Relaxed structures: GeSi2C2Sn

One point defect at a time was put into GeSi2C2Sn: C-on-Ge antisite; O interstitial. The perfect cell has 24 atoms. Its lattice was held, and the atoms relaxed.

A neutral C-on-Ge antisite in GeSi2C2Sn (P3m1), 24-atom cell, relaxed in PBEsol (VASP):
{"group": "P3m1", "cell": {"a": 6.971, "c": 8.748}, "sites": [["C", "1a", 0, 0, 0.6252], ["C", "1b", "1/3", "2/3", 0.0497], ["C", "1c", "2/3", "1/3", 0.3106], ["C", "3d", 0.1621, 0.3242, 0.3265], ["C", "3d", 0.3253, 0.1627, 0.0355], ["Ge", "3d", 0.0025, 0.5013, 0.6532], ["Si", "1b", "1/3", "2/3", 0.2651], ["Si", "1c", "2/3", "1/3", 0.5291], ["Si", "3d", 0.148, 0.296, 0.5468], ["Si", "3d", 0.3252, 0.1626, 0.251], ["Sn", "1a", 0, 0, 0.9216], ["Sn", "3d", 0.0007, 0.5003, 0.9533]]}

A neutral O interstitial in GeSi2C2Sn (P3m1), 24-atom cell, relaxed in PBEsol (VASP):
25
Lattice="3.4857 -6.0374 0 -6.9714 0 0 0 0 -8.7479" pbc="T T T"
Sn 0.001 -3.991 -8.416
Sn -3.485 -3.905 -8.287
Sn -5.238 -0.942 -8.331
Sn -1.731 -0.942 -8.331
Ge 0.001 -4.55 -5.902
Ge -3.485 -3.869 -5.707
Ge -5.395 -1.092 -5.704
Ge -1.574 -1.092 -5.704
Si 0.001 -2.546 -4.876
Si -1.867 -5.091 -4.661
Si 1.869 -5.091 -4.661
Si -3.485 -1.853 -4.686
C 0.001 -2.445 -2.959
O 0.001 -1.031 -2.954
C -1.764 -4.95 -2.771
C 1.766 -4.95 -2.771
C -3.485 -2 -2.802
Si -1.752 -3.082 -2.261
Si 1.754 -3.082 -2.261
Si -3.485 -0.001 -2.253
Si -3.485 -5.667 -2.139
C 0.001 -6.015 -0.401
C -5.232 -2.95 -0.394
C -1.737 -2.95 -0.394
C -3.485 -5.912 -0.314
